Tetragonal Cu2IrPt from first principles

This crystal was modelled from Ru2IrPt (P4/mmm; itself made from Pt by substitution) by replacing Ru by Cu.

How was it computed?
Structure relaxed by PBEsol in a DFT program. Relaxed separately: the machine-learned potential PET-OMat-S.

Computing times, on virtual CPUs of a shared Intel Xeon (Granite Rapids) server
Method | k-points | One run
PBEsol | 10×10×9 | 43 s on 1 CPU
r2SCAN | 10×10×9 | 52 s on 1 CPU
PET-OMat-S | n/a | under 1 s on 1 CPU
One run is the wall time to compute the 4-atom cell from scratch, at fixed geometry with those k-points, plus any analysis of its bands, orbitals and charges, which differs between methods.

The plasma energy is the unscreened one, from the bands' slopes on the Fermi surface, which was sampled on a fine grid of its own, and not on the k-mesh. It is not the plasmon's energy, which is shifted by transitions between bands. Among metals that have been measured, Drude fits to optical data mostly come within 10% of such values for simple and noble metals. They are up to about 40% lower for transition metals and their compounds, and lower still for strongly correlated ones. The mean over directions is a root mean square. Spin-orbit coupling can matter with Ir and Pt: in tests on metals with 5d elements, it lowered the plasma energy by 5% typically and 17% at most. The product ρλ of resistivity and mean free path follows from the Fermi surface alone, which was sampled on a fine grid of its own, and not on the k-mesh. It assumes one mean free path λ for all electrons, and gives neither ρ nor λ by itself. The smaller it is, the less resistivity a thin film's or wire's surfaces add. As a guide to real films it is rough: among metals that have been measured, fits to resistivity against thickness match it for some, and are larger for most, at times tenfold. The mean over directions is a harmonic one. Spin-orbit coupling can matter with Ir and Pt: in tests on W and Pt, it raised ρλ by 10 to 25%.

Where are the atoms?
The crystal is tetragonal (P4/mmm). Its primitive cell in JSON:
{"lattice_angstrom": [[3.8484, 0.0, 0.0], [0.0, 3.8484, 0.0], [0.0, 0.0, 3.5221]], "species": ["Cu", "Cu", "Ir", "Pt"], "fractional": [[0.0, 0.5, 0.5], [0.5, 0.0, 0.5], [0.0, 0.0, 0.0], [0.5, 0.5, 0.0]]}

What does the calculation predict?
Formation energy (eV/atom): PBEsol gives 0.133, PET-OMat-S gives 0.113
Volume per atom (Å³): PBEsol gives 13.04, PET-OMat-S gives 13.56
Drude plasma energy (mean over directions), in eV: PBEsol gives 5.80
Resistivity times mean free path, ρλ (mean over directions), in 10⁻¹⁶ Ω m²: PBEsol gives 5.87

It has no band gap in PBEsol, and the states at the Fermi level are mainly Ir d, Pt d and Cu d.

What is known of its stability?
At 0 K, r2SCAN in a DFT program finds no imaginary vibration at the zone centre, though PET-OMat-S finds it unstable, with imaginary vibration in a supercell of 32 atoms (down to 31i cm⁻¹). In PBEsol it is unstable against its elements.